Mg6Ni3Cu2Zn2 (I-43m)

The starting structure is that of Cu5Zn8 (I-43m), with the Cu on one of its sites replaced by Ni, and the Zn on one of its sites replaced by Mg.

VASP relaxed the atoms and the lattice in PBE, with PBE PAW potentials (Mg, Ni_pv, Cu, Zn), a 520 eV cutoff, Gaussian smearing of 0.1 eV and 4×4×4 k-points along the computed cell's own vectors. The spins are collinear and spin–orbit coupling is left out, so no moment has an orbital part. An atom's moment is the part within a sphere round it, so the atoms' moments needn't add up to the cell's.

Computing times, on virtual CPUs of a shared Intel Xeon server
Method | k-points | Work | Runs | Total CPU time
PBE (VASP) | 4×4×4 | 1 cell of 26 atoms, relaxed | 4 | 2.7 h
A total includes any relaxation, mostly from another method's geometry, and further runs for band edges, spin states, other properties or references, whose cells and meshes can differ.

The PBE formation energy is against the pure elements, each relaxed by the same method, and has no fitted corrections. In a test on known compounds, such values lay typically 0.05 eV per atom from measured enthalpies, and over 0.18 in one case of ten. It doesn't show whether the crystal is stable against other compounds.

The crystal is cubic (I-43m). Its 26-atom cell in extended XYZ format, in Å:
26
Lattice="-4.634 4.634 4.634 4.634 -4.634 4.634 4.634 4.634 -4.634" pbc="T T T"
Mg 2.848 0.478 2.848
Mg 1.786 4.156 -1.786
Mg -1.786 4.156 1.786
Mg 1.786 -1.786 4.156
Mg 1.786 1.786 5.112
Mg 5.112 1.786 1.786
Mg 4.156 -1.786 1.786
Mg 4.156 1.786 -1.786
Mg -1.786 1.786 4.156
Mg 2.848 2.848 0.478
Mg 0.478 2.848 2.848
Mg 1.786 5.112 1.786
Ni 6.029 0 0
Ni 0 6.029 0
Ni 0 3.238 0
Ni 3.238 0 0
Ni 0 0 3.238
Ni 0 0 6.029
Cu 3.15 3.15 3.15
Cu 1.484 1.484 -1.484
Cu -1.484 1.484 1.484
Cu 1.484 -1.484 1.484
Zn 0.954 0.954 0.954
Zn -3.68 3.68 3.68
Zn 3.68 3.68 -3.68
Zn 3.68 -3.68 3.68

Spin moments in μB, in the same order of atoms:
PBE: 0.00 0.00 0.00 0.00 0.00 0.00 0.00 0.00 0.00 0.00 0.00 0.00 0.00 0.00 0.00 0.00 0.00 0.00 0.00 0.00 0.00 0.00 0.00 0.00 0.00 0.00

Property | Method and value
Net spin moment of the 26-atom cell | PBE gives 0.00 μB
Formation energy | PBE gives −0.078 eV/atom
Volume | PBE gives 15.31 Å³ per atom

In PBE the state given has no atom with a moment of 0.1 μB or more, and no gap or one of under 0.1 eV. Its spins started with sizes of 1.5 μB on Ni. The crystal was first relaxed from a start with parallel spins, and two other patterns of signs were then tried at that geometry. Both ended with much the same moments as the first. An order that wasn't tried may lie lower. The relaxation kept the symmetry of the atoms and their starting spins. Any distortions of under 0.02 Å were then averaged out.